Cu2HgTiSeTe3 (Cm)

This crystal was built from Cu2HgGeSTe3 (Cm) by replacing S by Se, then replacing Ge by Ti.

We optimised the atoms and lattice with plane-wave r2SCAN in VASP, keeping the symmetry. We then ran the hybrid HSE06 (VASP) on the result. For comparison we relaxed it with PBEsol (GPAW) and the machine-learned potential SevenNet-0.

Computing times, on virtual CPUs of a shared AMD EPYC server
Method | k-points | One run
r2SCAN (VASP) | 7×7×6 | not given
PBEsol (GPAW) | 7×7×6 | 2.7 min on 6 CPUs
HSE06 (VASP) | 6×6×6 | not given
SevenNet-0 | n/a | under 1 s on 1 CPU
One run is the wall time to compute the 8-atom cell from scratch, at fixed geometry with those k-points, plus any analysis of its bands, orbitals and charges, which differs between methods. HSE06 (VASP) takes its exact exchange from every second k-point along each axis.

Spin-orbit coupling is left out of the properties listed below, though the crystal holds Hg and Te. The density of states is a broadened average over interpolated bands, and can be 20% or more from the value at the Fermi level itself.

{"space_group": "Cm (No. 8)", "abc_angstrom": [8.569, 8.549, 7.365], "angles": [90, 125.38, 90], "sites": [["Se", "2a", 0.9037, 0, 0.7909], ["Cu", "4b", 0.0028, 0.2376, 0.0087], ["Ti", "2a", 0.0001, 0, 0.5404], ["Te", "2a", 0.3778, 0, 0.7952], ["Te", "4b", 0.37, 0.2704, 0.2472], ["Hg", "2a", 0.5059, 0, 0.5163]]}

At 0 K, SevenNet-0 finds no imaginary vibration in a supercell of 64 atoms.

Property | Method and value
Band gap (eV) | r2SCAN gives 0.10, HSE06 gives 0.65, PBEsol gives 0.00
Formation energy (eV/atom) | r2SCAN gives −0.379, PBEsol gives −0.261, SevenNet-0 gives −0.311
Volume per atom (Å³) | r2SCAN gives 27.50, PBEsol gives 26.65, SevenNet-0 gives 28.49
Bulk modulus (GPa) | SevenNet-0 gives 45
Density of states at E_F (states/eV per atom) | PBEsol gives 0.10